Relaxed structures: Sc3ZnAl3Si2

Films of Sc3ZnAl3Si2 with (10-10) faces were cut to different thicknesses. Each has the bulk's composition, and bare surfaces. Indices refer to the conventional cell of the ordered crystal (P-62m). The in-plane lattice was held at the bulk's, and all atoms relaxed.

Sc3ZnAl3Si2 (P-62m), relaxed in PBEsol:
{"group": "P-62m", "cell": {"a": 6.703, "c": 3.893}, "sites": [["Al", "3g", 0, 0.7493, 0.5], ["Sc", "3f", 0, 0.4032, 0], ["Si", "2d", "1/3", "2/3", 0.5], ["Zn", "1a", 0, 0, 0]]}

The (10-10) surface of Sc3ZnAl3Si2 (P-62m), 5.8 Å film, relaxed in r2SCAN:
9
Lattice="6.7266 0 0 0 3.9333 0 0 0 17.6824" pbc="T T F"
Sc 1.885 0 6.552
Si 0.064 1.967 6.873
Al 4.208 1.967 7.363
Zn 3.415 0 8.841
Sc 6.14 0 8.841
Al 1.673 1.967 8.841
Al 4.208 1.967 10.32
Si 0.064 1.967 10.809
Sc 1.885 0 11.131

The (10-10) surface of Sc3ZnAl3Si2 (P-62m), 5.8 Å film, relaxed in PBEsol:
9
Lattice="6.7033 0 0 0 3.8933 0 0 0 17.6824" pbc="T T F"
Sc 1.881 0 6.567
Si 0.063 1.947 6.878
Al 4.198 1.947 7.354
Zn 3.4 0 8.841
Sc 6.114 0 8.841
Al 1.662 1.947 8.841
Al 4.198 1.947 10.329
Si 0.063 1.947 10.804
Sc 1.881 0 11.116

The (10-10) surface of Sc3ZnAl3Si2 (P-62m), 11.6 Å film, relaxed in r2SCAN:
18
Lattice="6.7266 0 0 0 3.9333 0 0 0 23.4876" pbc="T T F"
Sc 1.914 0 6.584
Si 0.096 1.967 6.899
Al 4.242 1.967 7.348
Sc 6.117 0 8.825
Zn 3.388 0 8.863
Al 1.676 1.967 8.896
Al 4.176 1.967 10.26
Si 6.712 1.967 10.785
Sc 1.949 0 11.236
Sc 5.312 0 12.251
Si 3.349 1.967 12.702
Al 0.813 1.967 13.228
Zn 0.025 0 14.625
Al 5.039 1.967 14.592
Sc 2.753 0 14.663
Al 0.879 1.967 16.14
Si 3.459 1.967 16.588
Sc 5.277 0 16.904

The (10-10) surface of Sc3ZnAl3Si2 (P-62m), 11.6 Å film, relaxed in PBEsol:
18
Lattice="6.7033 0 0 0 3.8933 0 0 0 23.4876" pbc="T T F"
Sc 1.911 0 6.607
Si 0.094 1.947 6.918
Al 4.225 1.947 7.342
Sc 6.091 0 8.837
Zn 3.374 0 8.871
Al 1.666 1.947 8.903
Al 4.171 1.947 10.269
Si 6.689 1.947 10.79
Sc 1.944 0 11.235
Sc 5.296 0 12.253
Si 3.337 1.947 12.698
Al 0.819 1.947 13.218
Zn 0.023 0 14.616
Al 5.017 1.947 14.585
Sc 2.739 0 14.65
Al 0.873 1.947 16.145
Si 3.445 1.947 16.57
Sc 5.263 0 16.881

The (10-10) surface of Sc3ZnAl3Si2 (P-62m), 17.4 Å film, relaxed in r2SCAN:
27
Lattice="6.7266 0 0 0 3.9333 0 0 0 29.2927" pbc="T T F"
Sc 1.933 0 6.573
Si 0.117 1.967 6.884
Al 4.265 1.967 7.339
Zn 3.413 0 8.847
Sc 6.131 0 8.806
Al 1.694 1.967 8.884
Al 4.193 1.967 10.261
Si 6.722 1.967 10.78
Sc 1.976 0 11.206
Sc 5.318 0 12.277
Si 3.328 1.967 12.712
Al 0.799 1.967 13.205
Sc 2.693 0 14.646
Zn 6.683 0 14.646
Al 5.016 1.967 14.646
Al 0.799 1.967 16.087
Si 3.328 1.967 16.581
Sc 5.318 0 17.016
Sc 1.976 0 18.086
Si 6.722 1.967 18.513
Al 4.193 1.967 19.032
Zn 3.413 0 20.446
Al 1.694 1.967 20.409
Sc 6.131 0 20.487
Al 4.265 1.967 21.954
Si 0.117 1.967 22.408
Sc 1.933 0 22.72

The (10-10) surface of Sc3ZnAl3Si2 (P-62m), 17.4 Å film, relaxed in PBEsol:
27
Lattice="6.7033 0 0 0 3.8933 0 0 0 29.2927" pbc="T T F"
Sc 1.932 0 6.608
Si 0.115 1.947 6.915
Al 4.247 1.947 7.346
Sc 6.104 0 8.829
Zn 3.398 0 8.868
Al 1.683 1.947 8.901
Al 4.186 1.947 10.283
Si 6.7 1.947 10.794
Sc 1.971 0 11.217
Sc 5.303 0 12.287
Si 3.317 1.947 12.718
Al 0.801 1.947 13.205
Sc 2.679 0 14.646
Zn 6.659 0 14.646
Al 4.991 1.947 14.646
Al 0.801 1.947 16.088
Si 3.317 1.947 16.575
Sc 5.303 0 17.005
Sc 1.971 0 18.075
Si 6.7 1.947 18.499
Al 4.186 1.947 19.01
Zn 3.398 0 20.424
Al 1.683 1.947 20.391
Sc 6.104 0 20.464
Al 4.247 1.947 21.947
Si 0.115 1.947 22.378
Sc 1.932 0 22.685
